Relaxed structures: Al3As2Sb

Biaxial strain was applied to Al3As2Sb in the (0001) plane. Positive strain is tensile. Indices refer to the conventional cell of the ordered crystal (P3m1). The atoms and the rest of the lattice relaxed, so that the only stress is the imposed one.

Al3As2Sb (P3m1), relaxed in LDA (GPAW):
{"group": "P3m1", "cell": {"a": 4.082, "c": 20.197}, "sites": [["Al", "1a", 0, 0, 0.1671], ["Al", "1a", 0, 0, 0.4865], ["Al", "1a", 0, 0, 0.8478], ["Al", "1c", "2/3", "1/3", 0.0073], ["Al", "1c", "2/3", "1/3", 0.3269], ["Al", "1c", "2/3", "1/3", 0.6673], ["As", "1a", 0, 0, 0.2886], ["As", "1a", 0, 0, 0.9691], ["As", "1c", "2/3", "1/3", 0.1288], ["As", "1c", "2/3", "1/3", 0.4485], ["Sb", "1a", 0, 0, 0.6169], ["Sb", "1c", "2/3", "1/3", 0.7973]]}

Al3As2Sb (P3m1), relaxed in r2SCAN+D3(BJ) (VASP):
{"group": "P3m1", "cell": {"a": 4.1, "c": 20.312}, "sites": [["Al", "1a", 0, 0, 0.1671], ["Al", "1a", 0, 0, 0.4858], ["Al", "1a", 0, 0, 0.8486], ["Al", "1c", "2/3", "1/3", 0.0076], ["Al", "1c", "2/3", "1/3", 0.3268], ["Al", "1c", "2/3", "1/3", 0.6673], ["As", "1a", 0, 0, 0.2884], ["As", "1a", 0, 0, 0.9695], ["As", "1c", "2/3", "1/3", 0.1288], ["As", "1c", "2/3", "1/3", 0.448], ["Sb", "1a", 0, 0, 0.6166], ["Sb", "1c", "2/3", "1/3", 0.7975]]}

Al3As2Sb (P3m1), -1% biaxial strain in the (0001) plane, relaxed in r2SCAN (VASP):
{"group": "P3m1", "cell": {"a": 4.08, "c": 20.493}, "sites": [["Al", "1a", 0, 0, 0.1675], ["Al", "1a", 0, 0, 0.4861], ["Al", "1a", 0, 0, 0.849], ["Al", "1c", "2/3", "1/3", 0.0079], ["Al", "1c", "2/3", "1/3", 0.327], ["Al", "1c", "2/3", "1/3", 0.6677], ["As", "1a", 0, 0, 0.288], ["As", "1a", 0, 0, 0.9692], ["As", "1c", "2/3", "1/3", 0.1285], ["As", "1c", "2/3", "1/3", 0.4476], ["Sb", "1a", 0, 0, 0.6163], ["Sb", "1c", "2/3", "1/3", 0.7973]]}

Al3As2Sb (P3m1), -1% biaxial strain in the (0001) plane, relaxed in PBEsol (VASP):
{"group": "P3m1", "cell": {"a": 4.078, "c": 20.482}, "sites": [["Al", "1a", 0, 0, 0.1674], ["Al", "1a", 0, 0, 0.4862], ["Al", "1a", 0, 0, 0.8489], ["Al", "1c", "2/3", "1/3", 0.0079], ["Al", "1c", "2/3", "1/3", 0.3269], ["Al", "1c", "2/3", "1/3", 0.6678], ["As", "1a", 0, 0, 0.2881], ["As", "1a", 0, 0, 0.9693], ["As", "1c", "2/3", "1/3", 0.1286], ["As", "1c", "2/3", "1/3", 0.4477], ["Sb", "1a", 0, 0, 0.6161], ["Sb", "1c", "2/3", "1/3", 0.7971]]}

Al3As2Sb (P3m1), -1% biaxial strain in the (0001) plane, relaxed in LDA (GPAW):
{"group": "P3m1", "cell": {"a": 4.041, "c": 20.297}, "sites": [["Al", "1a", 0, 0, 0.1675], ["Al", "1a", 0, 0, 0.4868], ["Al", "1a", 0, 0, 0.8483], ["Al", "1c", "2/3", "1/3", 0.0077], ["Al", "1c", "2/3", "1/3", 0.3272], ["Al", "1c", "2/3", "1/3", 0.6677], ["As", "1a", 0, 0, 0.2882], ["As", "1a", 0, 0, 0.9688], ["As", "1c", "2/3", "1/3", 0.1284], ["As", "1c", "2/3", "1/3", 0.4481], ["Sb", "1a", 0, 0, 0.6164], ["Sb", "1c", "2/3", "1/3", 0.7968]]}

Al3As2Sb (P3m1), -1% biaxial strain in the (0001) plane, relaxed in r2SCAN+D3(BJ) (VASP):
{"group": "P3m1", "cell": {"a": 4.059, "c": 20.403}, "sites": [["Al", "1a", 0, 0, 0.1675], ["Al", "1a", 0, 0, 0.4861], ["Al", "1a", 0, 0, 0.8491], ["Al", "1c", "2/3", "1/3", 0.008], ["Al", "1c", "2/3", "1/3", 0.327], ["Al", "1c", "2/3", "1/3", 0.6677], ["As", "1a", 0, 0, 0.288], ["As", "1a", 0, 0, 0.9693], ["As", "1c", "2/3", "1/3", 0.1286], ["As", "1c", "2/3", "1/3", 0.4476], ["Sb", "1a", 0, 0, 0.616], ["Sb", "1c", "2/3", "1/3", 0.7971]]}

Al3As2Sb (P3m1), -0.5% biaxial strain in the (0001) plane, relaxed in r2SCAN (VASP):
{"group": "P3m1", "cell": {"a": 4.1, "c": 20.448}, "sites": [["Al", "1a", 0, 0, 0.1673], ["Al", "1a", 0, 0, 0.486], ["Al", "1a", 0, 0, 0.8487], ["Al", "1c", "2/3", "1/3", 0.0077], ["Al", "1c", "2/3", "1/3", 0.3268], ["Al", "1c", "2/3", "1/3", 0.6675], ["As", "1a", 0, 0, 0.2881], ["As", "1a", 0, 0, 0.9693], ["As", "1c", "2/3", "1/3", 0.1286], ["As", "1c", "2/3", "1/3", 0.4478], ["Sb", "1a", 0, 0, 0.6165], ["Sb", "1c", "2/3", "1/3", 0.7975]]}

Al3As2Sb (P3m1), -0.5% biaxial strain in the (0001) plane, relaxed in PBEsol (VASP):
{"group": "P3m1", "cell": {"a": 4.099, "c": 20.43}, "sites": [["Al", "1a", 0, 0, 0.1673], ["Al", "1a", 0, 0, 0.486], ["Al", "1a", 0, 0, 0.8487], ["Al", "1c", "2/3", "1/3", 0.0077], ["Al", "1c", "2/3", "1/3", 0.3268], ["Al", "1c", "2/3", "1/3", 0.6675], ["As", "1a", 0, 0, 0.2883], ["As", "1a", 0, 0, 0.9694], ["As", "1c", "2/3", "1/3", 0.1287], ["As", "1c", "2/3", "1/3", 0.4479], ["Sb", "1a", 0, 0, 0.6164], ["Sb", "1c", "2/3", "1/3", 0.7973]]}

Al3As2Sb (P3m1), -0.5% biaxial strain in the (0001) plane, relaxed in LDA (GPAW):
{"group": "P3m1", "cell": {"a": 4.061, "c": 20.246}, "sites": [["Al", "1a", 0, 0, 0.1673], ["Al", "1a", 0, 0, 0.4866], ["Al", "1a", 0, 0, 0.8481], ["Al", "1c", "2/3", "1/3", 0.0074], ["Al", "1c", "2/3", "1/3", 0.3271], ["Al", "1c", "2/3", "1/3", 0.6675], ["As", "1a", 0, 0, 0.2884], ["As", "1a", 0, 0, 0.969], ["As", "1c", "2/3", "1/3", 0.1286], ["As", "1c", "2/3", "1/3", 0.4483], ["Sb", "1a", 0, 0, 0.6167], ["Sb", "1c", "2/3", "1/3", 0.7971]]}

Al3As2Sb (P3m1), -0.5% biaxial strain in the (0001) plane, relaxed in r2SCAN+D3(BJ) (VASP):
{"group": "P3m1", "cell": {"a": 4.08, "c": 20.358}, "sites": [["Al", "1a", 0, 0, 0.1673], ["Al", "1a", 0, 0, 0.4859], ["Al", "1a", 0, 0, 0.8488], ["Al", "1c", "2/3", "1/3", 0.0078], ["Al", "1c", "2/3", "1/3", 0.3269], ["Al", "1c", "2/3", "1/3", 0.6675], ["As", "1a", 0, 0, 0.2882], ["As", "1a", 0, 0, 0.9694], ["As", "1c", "2/3", "1/3", 0.1287], ["As", "1c", "2/3", "1/3", 0.4478], ["Sb", "1a", 0, 0, 0.6163], ["Sb", "1c", "2/3", "1/3", 0.7973]]}

Al3As2Sb (P3m1), +0.5% biaxial strain in the (0001) plane, relaxed in r2SCAN (VASP):
{"group": "P3m1", "cell": {"a": 4.141, "c": 20.361}, "sites": [["Al", "1a", 0, 0, 0.167], ["Al", "1a", 0, 0, 0.4858], ["Al", "1a", 0, 0, 0.8482], ["Al", "1c", "2/3", "1/3", 0.0074], ["Al", "1c", "2/3", "1/3", 0.3266], ["Al", "1c", "2/3", "1/3", 0.6671], ["As", "1a", 0, 0, 0.2885], ["As", "1a", 0, 0, 0.9695], ["As", "1c", "2/3", "1/3", 0.1289], ["As", "1c", "2/3", "1/3", 0.4482], ["Sb", "1a", 0, 0, 0.6171], ["Sb", "1c", "2/3", "1/3", 0.7978]]}

Al3As2Sb (P3m1), +0.5% biaxial strain in the (0001) plane, relaxed in PBEsol (VASP):
{"group": "P3m1", "cell": {"a": 4.14, "c": 20.331}, "sites": [["Al", "1a", 0, 0, 0.1669], ["Al", "1a", 0, 0, 0.4857], ["Al", "1a", 0, 0, 0.8481], ["Al", "1c", "2/3", "1/3", 0.0073], ["Al", "1c", "2/3", "1/3", 0.3265], ["Al", "1c", "2/3", "1/3", 0.6671], ["As", "1a", 0, 0, 0.2886], ["As", "1a", 0, 0, 0.9697], ["As", "1c", "2/3", "1/3", 0.1291], ["As", "1c", "2/3", "1/3", 0.4483], ["Sb", "1a", 0, 0, 0.6169], ["Sb", "1c", "2/3", "1/3", 0.7977]]}

Al3As2Sb (P3m1), +0.5% biaxial strain in the (0001) plane, relaxed in LDA (GPAW):
{"group": "P3m1", "cell": {"a": 4.102, "c": 20.148}, "sites": [["Al", "1a", 0, 0, 0.1669], ["Al", "1a", 0, 0, 0.4863], ["Al", "1a", 0, 0, 0.8475], ["Al", "1c", "2/3", "1/3", 0.0071], ["Al", "1c", "2/3", "1/3", 0.3268], ["Al", "1c", "2/3", "1/3", 0.6671], ["As", "1a", 0, 0, 0.2888], ["As", "1a", 0, 0, 0.9692], ["As", "1c", "2/3", "1/3", 0.1289], ["As", "1c", "2/3", "1/3", 0.4487], ["Sb", "1a", 0, 0, 0.6172], ["Sb", "1c", "2/3", "1/3", 0.7975]]}

Al3As2Sb (P3m1), +0.5% biaxial strain in the (0001) plane, relaxed in r2SCAN+D3(BJ) (VASP):
{"group": "P3m1", "cell": {"a": 4.121, "c": 20.269}, "sites": [["Al", "1a", 0, 0, 0.167], ["Al", "1a", 0, 0, 0.4857], ["Al", "1a", 0, 0, 0.8483], ["Al", "1c", "2/3", "1/3", 0.0074], ["Al", "1c", "2/3", "1/3", 0.3267], ["Al", "1c", "2/3", "1/3", 0.6671], ["As", "1a", 0, 0, 0.2885], ["As", "1a", 0, 0, 0.9696], ["As", "1c", "2/3", "1/3", 0.1289], ["As", "1c", "2/3", "1/3", 0.4482], ["Sb", "1a", 0, 0, 0.6169], ["Sb", "1c", "2/3", "1/3", 0.7977]]}

Al3As2Sb (P3m1), +1% biaxial strain in the (0001) plane, relaxed in r2SCAN (VASP):
{"group": "P3m1", "cell": {"a": 4.162, "c": 20.319}, "sites": [["Al", "1a", 0, 0, 0.1668], ["Al", "1a", 0, 0, 0.4858], ["Al", "1a", 0, 0, 0.8479], ["Al", "1c", "2/3", "1/3", 0.0072], ["Al", "1c", "2/3", "1/3", 0.3265], ["Al", "1c", "2/3", "1/3", 0.6669], ["As", "1a", 0, 0, 0.2886], ["As", "1a", 0, 0, 0.9695], ["As", "1c", "2/3", "1/3", 0.129], ["As", "1c", "2/3", "1/3", 0.4484], ["Sb", "1a", 0, 0, 0.6173], ["Sb", "1c", "2/3", "1/3", 0.798]]}

Al3As2Sb (P3m1), +1% biaxial strain in the (0001) plane, relaxed in PBEsol (VASP):
{"group": "P3m1", "cell": {"a": 4.161, "c": 20.282}, "sites": [["Al", "1a", 0, 0, 0.1668], ["Al", "1a", 0, 0, 0.4856], ["Al", "1a", 0, 0, 0.8479], ["Al", "1c", "2/3", "1/3", 0.0071], ["Al", "1c", "2/3", "1/3", 0.3264], ["Al", "1c", "2/3", "1/3", 0.6668], ["As", "1a", 0, 0, 0.2888], ["As", "1a", 0, 0, 0.9698], ["As", "1c", "2/3", "1/3", 0.1292], ["As", "1c", "2/3", "1/3", 0.4485], ["Sb", "1a", 0, 0, 0.6172], ["Sb", "1c", "2/3", "1/3", 0.7979]]}

Al3As2Sb (P3m1), +1% biaxial strain in the (0001) plane, relaxed in LDA (GPAW):
{"group": "P3m1", "cell": {"a": 4.122, "c": 20.1}, "sites": [["Al", "1a", 0, 0, 0.1668], ["Al", "1a", 0, 0, 0.4862], ["Al", "1a", 0, 0, 0.8473], ["Al", "1c", "2/3", "1/3", 0.0069], ["Al", "1c", "2/3", "1/3", 0.3266], ["Al", "1c", "2/3", "1/3", 0.6668], ["As", "1a", 0, 0, 0.2889], ["As", "1a", 0, 0, 0.9693], ["As", "1c", "2/3", "1/3", 0.1291], ["As", "1c", "2/3", "1/3", 0.4489], ["Sb", "1a", 0, 0, 0.6175], ["Sb", "1c", "2/3", "1/3", 0.7977]]}

Al3As2Sb (P3m1), +1% biaxial strain in the (0001) plane, relaxed in r2SCAN+D3(BJ) (VASP):
{"group": "P3m1", "cell": {"a": 4.141, "c": 20.226}, "sites": [["Al", "1a", 0, 0, 0.1668], ["Al", "1a", 0, 0, 0.4856], ["Al", "1a", 0, 0, 0.8481], ["Al", "1c", "2/3", "1/3", 0.0072], ["Al", "1c", "2/3", "1/3", 0.3265], ["Al", "1c", "2/3", "1/3", 0.6669], ["As", "1a", 0, 0, 0.2887], ["As", "1a", 0, 0, 0.9697], ["As", "1c", "2/3", "1/3", 0.1291], ["As", "1c", "2/3", "1/3", 0.4484], ["Sb", "1a", 0, 0, 0.6171], ["Sb", "1c", "2/3", "1/3", 0.7979]]}

Al3As2Sb (P3m1), +1% biaxial strain in the (0001) plane, other dimensions held, relaxed in r2SCAN (VASP):
{"group": "P3m1", "cell": {"a": 4.162, "c": 20.404}, "sites": [["Al", "1a", 0, 0, 0.1669], ["Al", "1a", 0, 0, 0.4859], ["Al", "1a", 0, 0, 0.848], ["Al", "1c", "2/3", "1/3", 0.0073], ["Al", "1c", "2/3", "1/3", 0.3266], ["Al", "1c", "2/3", "1/3", 0.667], ["As", "1a", 0, 0, 0.2885], ["As", "1a", 0, 0, 0.9694], ["As", "1c", "2/3", "1/3", 0.1289], ["As", "1c", "2/3", "1/3", 0.4482], ["Sb", "1a", 0, 0, 0.6173], ["Sb", "1c", "2/3", "1/3", 0.798]]}

Al3As2Sb (P3m1), +1% biaxial strain in the (0001) plane, other dimensions held, relaxed in PBEsol (VASP):
{"group": "P3m1", "cell": {"a": 4.161, "c": 20.38}, "sites": [["Al", "1a", 0, 0, 0.1669], ["Al", "1a", 0, 0, 0.4858], ["Al", "1a", 0, 0, 0.848], ["Al", "1c", "2/3", "1/3", 0.0072], ["Al", "1c", "2/3", "1/3", 0.3265], ["Al", "1c", "2/3", "1/3", 0.667], ["As", "1a", 0, 0, 0.2887], ["As", "1a", 0, 0, 0.9696], ["As", "1c", "2/3", "1/3", 0.129], ["As", "1c", "2/3", "1/3", 0.4484], ["Sb", "1a", 0, 0, 0.6171], ["Sb", "1c", "2/3", "1/3", 0.7979]]}

Al3As2Sb (P3m1), +1% biaxial strain in the (0001) plane, other dimensions held, relaxed in LDA (GPAW):
{"group": "P3m1", "cell": {"a": 4.122, "c": 20.198}, "sites": [["Al", "1a", 0, 0, 0.1669], ["Al", "1a", 0, 0, 0.4864], ["Al", "1a", 0, 0, 0.8474], ["Al", "1c", "2/3", "1/3", 0.007], ["Al", "1c", "2/3", "1/3", 0.3268], ["Al", "1c", "2/3", "1/3", 0.667], ["As", "1a", 0, 0, 0.2888], ["As", "1a", 0, 0, 0.9692], ["As", "1c", "2/3", "1/3", 0.1289], ["As", "1c", "2/3", "1/3", 0.4487], ["Sb", "1a", 0, 0, 0.6174], ["Sb", "1c", "2/3", "1/3", 0.7976]]}

Al3As2Sb (P3m1), +1% biaxial strain in the (0001) plane, other dimensions held, relaxed in r2SCAN+D3(BJ) (VASP):
{"group": "P3m1", "cell": {"a": 4.141, "c": 20.314}, "sites": [["Al", "1a", 0, 0, 0.1669], ["Al", "1a", 0, 0, 0.4858], ["Al", "1a", 0, 0, 0.8481], ["Al", "1c", "2/3", "1/3", 0.0073], ["Al", "1c", "2/3", "1/3", 0.3266], ["Al", "1c", "2/3", "1/3", 0.667], ["As", "1a", 0, 0, 0.2886], ["As", "1a", 0, 0, 0.9695], ["As", "1c", "2/3", "1/3", 0.1289], ["As", "1c", "2/3", "1/3", 0.4483], ["Sb", "1a", 0, 0, 0.6171], ["Sb", "1c", "2/3", "1/3", 0.7978]]}
